Computed properties of LaScSe2 (P4/mmm)

This crystal was modelled from YScSe2 (P4/mmm) by replacing Y by La.

Structure relaxed by r2SCAN in our DFT code. Relaxed separately: the hybrid HSE06 (our DFT code).

Computing times, on virtual CPUs of a shared AMD EPYC server
Method | k-points | One run
r2SCAN (our DFT code) | 10×10×7 | 43 s on 1 CPU
r2SCAN (VASP) | 10×10×7 | not given
r2SCAN+rVV10 (our DFT code) | 10×10×7 | 31 s on 1 CPU
MS-B86bl (VASP) | 10×10×7 | not given
HSE06 (our DFT code) | 8×8×6 | 51 s on 4 CPUs
HISS+SOC (our DFT code) | 8×8×6 | 3.3 min on 12 CPUs
One run is the wall time to compute the 4-atom cell from scratch, at fixed geometry with those k-points, plus any analysis of its bands, orbitals and charges, which differs between methods.

The plasma energy is the unscreened one, from the bands' slopes on the Fermi surface, which was sampled on a fine grid of its own, and not on the k-mesh. It is not the plasmon's energy, which is shifted by transitions between bands. Among metals that have been measured, Drude fits to optical data mostly come within 10% of such values for simple and noble metals. They are up to about 40% lower for transition metals and their compounds, and lower still for strongly correlated ones. The mean over directions is a root mean square. The product ρλ of resistivity and mean free path follows from the Fermi surface alone, which was sampled on a fine grid of its own, and not on the k-mesh. It assumes one mean free path λ for all electrons, and gives neither ρ nor λ by itself. The smaller it is, the less resistivity a thin film's or wire's surfaces add. As a guide to real films it is rough: among metals that have been measured, fits to resistivity against thickness match it for some, and are larger for most, at times tenfold. The mean over directions is a harmonic one. HSE06 tends to make a metal's bands too wide and its moments too large, so a GGA is often nearer to measurement.

data_LaScSe2
_symmetry_space_group_name_H-M 'P4/mmm'
_symmetry_Int_Tables_number 123
_cell_length_a 4.146
_cell_length_b 4.146
_cell_length_c 5.847
_cell_angle_alpha 90
_cell_angle_beta 90
_cell_angle_gamma 90
loop_
_atom_site_label
_atom_site_fract_x
_atom_site_fract_y
_atom_site_fract_z
Sc1 0.5 0.5 0.5
Se1 0 0 0.5
Se2 0.5 0.5 0
La1 0 0 0

At 0 K, PBEsol in our DFT code finds an imaginary vibration in a supercell of 432 atoms, which may only come from too few k-points, though HSE06 finds no imaginary vibration at the zone centre.

Method | Formation energy (eV/atom) | Volume per atom (Å³) | Drude plasma energy (mean over directions), in eV | Resistivity times mean free path, ρλ (mean over directions), in 10⁻¹⁶ Ω m²
r2SCAN | −1.890 | 25.12 | 5.15 | 11.3
HSE06 | −1.817 | 24.76 | n/a | n/a

It has no band gap in r2SCAN. It has none in HSE06 or HISS+SOC either.